Relaxed structures: ZnInSn

In ZnInSn, one Zn atom in 8 was replaced by Li, Al or Ga. All runs used one cell of 24 atoms, in which the atoms and the lattice relaxed.

ZnInSn (F-43m), relaxed in HSE06:
{"group": "F-43m", "cell": {"a": 6.659}, "sites": [["In", "4d", 0.25, 0.25, 0.75], ["Sn", "4c", 0.25, 0.25, 0.25], ["Zn", "4a", 0, 0, 0]]}

ZnInSn (F-43m), relaxed in HISS:
{"group": "F-43m", "cell": {"a": 6.623}, "sites": [["In", "4d", 0.25, 0.25, 0.75], ["Sn", "4c", 0.25, 0.25, 0.25], ["Zn", "4a", 0, 0, 0]]}

Li substituting for Zn in ZnInSn (F-43m), 1 in 8, relaxed in r2SCAN:
{"group": "F-43m", "cell": {"a": 13.187}, "sites": [["In", "16e", 0.1226, 0.1226, 0.1226], ["In", "16e", 0.1267, 0.1267, 0.6267], ["Li", "4a", 0, 0, 0], ["Sn", "16e", 0.1235, 0.1235, 0.8765], ["Sn", "16e", 0.1258, 0.1258, 0.3742], ["Zn", "4b", 0, 0, 0.5], ["Zn", "24g", 0.0005, 0.25, 0.25]]}

Li substituting for Zn in ZnInSn (F-43m), 1 in 8, relaxed in PBEsol:
{"group": "F-43m", "cell": {"a": 13.106}, "sites": [["In", "16e", 0.1228, 0.1228, 0.1228], ["In", "16e", 0.1264, 0.1264, 0.6264], ["Li", "4a", 0, 0, 0], ["Sn", "16e", 0.1234, 0.1234, 0.8766], ["Sn", "16e", 0.1258, 0.1258, 0.3742], ["Zn", "4b", 0, 0, 0.5], ["Zn", "24g", 0.0002, 0.25, 0.25]]}

Li substituting for Zn in ZnInSn (F-43m), 1 in 8, relaxed in HSE06:
{"group": "F-43m", "cell": {"a": 13.265}, "sites": [["In", "16e", 0.1219, 0.1219, 0.1219], ["In", "16e", 0.1269, 0.1269, 0.6269], ["Li", "4a", 0, 0, 0], ["Sn", "16e", 0.1233, 0.1233, 0.8767], ["Sn", "16e", 0.1259, 0.1259, 0.3741], ["Zn", "4b", 0, 0, 0.5], ["Zn", "24g", 0.0009, 0.25, 0.25]]}

Li substituting for Zn in ZnInSn (F-43m), 1 in 8, relaxed in HISS:
{"group": "F-43m", "cell": {"a": 13.196}, "sites": [["In", "16e", 0.122, 0.122, 0.122], ["In", "16e", 0.1269, 0.1269, 0.6269], ["Li", "4a", 0, 0, 0], ["Sn", "16e", 0.1233, 0.1233, 0.8767], ["Sn", "16e", 0.1258, 0.1258, 0.3742], ["Zn", "4b", 0, 0, 0.5], ["Zn", "24g", 0.0009, 0.25, 0.25]]}

Al substituting for Zn in ZnInSn (F-43m), 1 in 8, relaxed in r2SCAN:
{"group": "F-43m", "cell": {"a": 13.267}, "sites": [["Al", "4a", 0, 0, 0], ["In", "16e", 0.1246, 0.1246, 0.6246], ["In", "16e", 0.1266, 0.1266, 0.1266], ["Sn", "16e", 0.1247, 0.1247, 0.3753], ["Sn", "16e", 0.1255, 0.1255, 0.8745], ["Zn", "4b", 0, 0, 0.5], ["Zn", "24g", 0.0004, 0.25, 0.75]]}

Al substituting for Zn in ZnInSn (F-43m), 1 in 8, relaxed in PBEsol:
{"group": "F-43m", "cell": {"a": 13.187}, "sites": [["Al", "4a", 0, 0, 0], ["In", "16e", 0.1246, 0.1246, 0.6246], ["In", "16e", 0.1267, 0.1267, 0.1267], ["Sn", "16e", 0.1248, 0.1248, 0.3752], ["Sn", "16e", 0.1258, 0.1258, 0.8742], ["Zn", "4b", 0, 0, 0.5], ["Zn", "24g", 0.0005, 0.25, 0.75]]}

Al substituting for Zn in ZnInSn (F-43m), 1 in 8, relaxed in HSE06:
{"group": "F-43m", "cell": {"a": 13.352}, "sites": [["Al", "4a", 0, 0, 0], ["In", "16e", 0.1245, 0.1245, 0.6245], ["In", "16e", 0.1264, 0.1264, 0.1264], ["Sn", "16e", 0.1247, 0.1247, 0.3753], ["Sn", "16e", 0.125, 0.125, 0.875], ["Zn", "4b", 0, 0, 0.5], ["Zn", "24g", 0.0006, 0.25, 0.75]]}

Al substituting for Zn in ZnInSn (F-43m), 1 in 8, relaxed in HISS:
{"group": "F-43m", "cell": {"a": 13.282}, "sites": [["Al", "4a", 0, 0, 0], ["In", "16e", 0.1245, 0.1245, 0.6245], ["In", "16e", 0.1265, 0.1265, 0.1265], ["Sn", "16e", 0.1247, 0.1247, 0.3753], ["Sn", "16e", 0.125, 0.125, 0.875], ["Zn", "4b", 0, 0, 0.5], ["Zn", "24g", 0.0005, 0.25, 0.75]]}

Ga substituting for Zn in ZnInSn (F-43m), 1 in 8, relaxed in r2SCAN:
{"group": "F-43m", "cell": {"a": 13.277}, "sites": [["Ga", "4a", 0, 0, 0], ["In", "16e", 0.1244, 0.1244, 0.6244], ["In", "16e", 0.1268, 0.1268, 0.1268], ["Sn", "16e", 0.1245, 0.1245, 0.3755], ["Sn", "16e", 0.1264, 0.1264, 0.8736], ["Zn", "4b", 0, 0, 0.5], ["Zn", "24g", 0.0003, 0.25, 0.75]]}

Ga substituting for Zn in ZnInSn (F-43m), 1 in 8, relaxed in PBEsol:
{"group": "F-43m", "cell": {"a": 13.195}, "sites": [["Ga", "4a", 0, 0, 0], ["In", "16e", 0.1245, 0.1245, 0.6245], ["In", "16e", 0.1267, 0.1267, 0.1267], ["Sn", "16e", 0.1246, 0.1246, 0.3754], ["Sn", "16e", 0.1265, 0.1265, 0.8735], ["Zn", "4b", 0, 0, 0.5], ["Zn", "24g", 0.0002, 0.25, 0.75]]}

Ga substituting for Zn in ZnInSn (F-43m), 1 in 8, relaxed in HSE06:
{"group": "F-43m", "cell": {"a": 13.363}, "sites": [["Ga", "4a", 0, 0, 0], ["In", "16e", 0.1243, 0.1243, 0.6243], ["In", "16e", 0.1266, 0.1266, 0.1266], ["Sn", "16e", 0.1245, 0.1245, 0.3755], ["Sn", "16e", 0.126, 0.126, 0.874], ["Zn", "4b", 0, 0, 0.5], ["Zn", "24g", 0.0004, 0.25, 0.75]]}

Ga substituting for Zn in ZnInSn (F-43m), 1 in 8, relaxed in HISS:
{"group": "F-43m", "cell": {"a": 13.291}, "sites": [["Ga", "4a", 0, 0, 0], ["In", "16e", 0.1243, 0.1243, 0.6243], ["In", "16e", 0.1266, 0.1266, 0.1266], ["Sn", "16e", 0.1244, 0.1244, 0.3756], ["Sn", "16e", 0.1259, 0.1259, 0.8741], ["Zn", "4b", 0, 0, 0.5], ["Zn", "24g", 0.0004, 0.25, 0.75]]}
